Computed properties of Fe2Co3Si (P-3m1)

Fe2Co3Si was modelled from Fe2Co3Ge (P-3m1) by replacing Ge by Si.

How was it computed?
Our DFT code relaxed the cell in r2SCAN, with our DFT code's soft PAW datasets, plane waves to 500 eV, Gaussian smearing of 0.1 eV. A copy was also relaxed with the hybrid HSE06 (our DFT code) and PBEsol (our DFT code).

Computing times, on virtual CPUs of a shared AMD EPYC server
Method | k-points | One run
r2SCAN (our DFT code) | 11×11×8 | 79 s on 1 CPU
PBEsol (our DFT code) | 11×11×8 | 63 s on 1 CPU
rSCAN (VASP) | 11×11×8 | not given
TM (VASP) | 11×11×8 | not given
HSE06 (our DFT code) | 9×9×7 | 67 s on 8 CPUs
HSEsol (our DFT code) | 9×9×7 | 52 s on 8 CPUs
PBEsol+DMFT (w2dynamics) | 14×14×10 | not given
One run is the wall time to compute the 6-atom cell from scratch, at fixed geometry with those k-points, plus any analysis of its bands, orbitals and charges, which differs between methods. DMFT's k-points and times are for primitive cells, which can have fewer atoms, and one run covers its bands and all the iterations of its loop.

r2SCAN tends to overstate a metal's moments. HSE06 tends to make a metal's bands too wide and its moments too large, so a GGA is often nearer to measurement. The density of states is a broadened average over interpolated bands, and can be 20% or more from the value at the Fermi level itself. Bulk Fe2Co3Si was computed with parallel spins. At its relaxed geometry under PBEsol, one antiparallel start ends about 80 meV per magnetic atom higher, and no other order was tried.

Where are the atoms?
The crystal is trigonal, P-3m1 (No. 164), with a = 3.978 Å, c = 4.889 Å. Its sites are Fe 2d (1/3, 2/3, 0.171); Co 1a (0, 0, 0), 2d (2/3, 1/3, 0.334); Si 1b (0, 0, 1/2).

What is known of its stability?
At 0 K, r2SCAN finds no imaginary vibration at the zone centre, though the machine-learned potential SevenNet-l3i5 finds a vibration that is very soft or unstable.

What does the calculation predict?
Formation energy (eV/atom): r2SCAN gives −0.352, HSE06 gives −0.510, PBEsol gives −0.266
Spin moment per atom (μB): r2SCAN gives 1.81, HSE06 gives 1.83, PBEsol gives 1.58
Volume per atom (Å³): r2SCAN gives 11.16, HSE06 gives 11.34, PBEsol gives 10.76
Bulk modulus (GPa): HSE06 gives 205, PBEsol gives 219
Density of states at E_F (states/eV per atom): r2SCAN gives 0.27, HSE06 gives 0.11, PBEsol gives 0.91

It has no band gap in r2SCAN, and the states at the Fermi level are mainly Fe d and Co d. It has none in HSE06 or HSEsol either. Dynamical mean-field theory (PBEsol+DMFT in w2dynamics; U = 7.3 eV and J = 0.88 eV on Co d; U = 6.6 eV and J = 0.82 eV on Fe d) describes the paramagnet at 600 K. Such results depend on U and J. The paramagnet is a bad metal, in which d electrons of Fe scatter too strongly to form quasiparticles, so it has no mass enhancement. It has unscreened d moments of up to 2.5 μB.